CoPdZrSi2 (C2)

This crystal was built from Co2ZrSi2 (I4/mmm) by replacing 50% of the Co by Pd in an ordered pattern, then rearranging the Co and Pd atoms into a pattern of space group C2.

Method
r2SCAN: meta-GGA DFT (our DFT code), gave the structure
HSE06: hybrid DFT (our DFT code), at the r2SCAN geometry
PBEsol: plane-wave DFT (our DFT code), relaxed for itself

Computing times, on virtual CPUs of a shared AMD EPYC server
Method | k-points | One run
r2SCAN (our DFT code) | 7×7×7 | 3.5 min on 2 CPUs
r2SCAN (VASP) | 7×7×7 | not given
PBEsol (our DFT code) | 7×7×7 | 2.2 min on 2 CPUs
r2SCAN (our DFT code, second run) | 7×7×7 | 3.2 min on 2 CPUs
HSE06 (our DFT code) | 7×7×7 | 3.5 min on 16 CPUs
One run is the wall time to compute the 15-atom cell from scratch, at fixed geometry with those k-points, plus any analysis of its bands, orbitals and charges, which differs between methods.

The properties listed below are for a state with no moment on Co. HSE06 tends to make a metal's bands too wide and its moments too large, so a GGA is often nearer to measurement. The density of states is a broadened average over interpolated bands, and can be 20% or more from the value at the Fermi level itself. The k-mesh alone can make changes of about 3% in the density of states, so its trend here is hardly resolved.

Structure
The crystal is monoclinic (C2). Its primitive cell in extended XYZ format, in Å:
15
Lattice="3.817 -3.8173 -0.0014 -1.9094 1.9096 4.9855 -7.6307 -3.813 0.0007" pbc="T T T"
Si -7.54 -3.721 3.828
Si -3.902 -3.815 3.807
Si -3.815 -0.093 3.856
Si -1.908 -5.809 1.178
Si -2.002 -1.905 1.129
Si -5.631 -5.631 1.158
Co -3.805 -5.712 2.492
Co -3.844 -1.935 2.493
Co -5.704 -3.794 2.493
Pd 0.021 -1.887 2.492
Pd -1.934 -3.841 2.492
Pd -1.898 0.011 2.493
Zr -3.773 -7.59 -0.001
Zr -3.825 -3.824 0
Zr -0.036 -3.853 -0.001

Properties
Property | r2SCAN | HSE06 | PBEsol
Formation energy (eV/atom) | −0.748 | n/a | −0.847
Volume per atom (Å³) | 14.52 | n/a | 14.32
Density of states within 0.4 eV of E_F (states/eV per atom) | 0.58 | 0.39 | 0.61

It has no band gap in r2SCAN, and the states at the Fermi level are mainly Co d and Zr d. It has none in HSE06 either.

Stability
At 0 K, the machine-learned potential PET-OMat-S finds no imaginary vibration in a supercell of 60 atoms.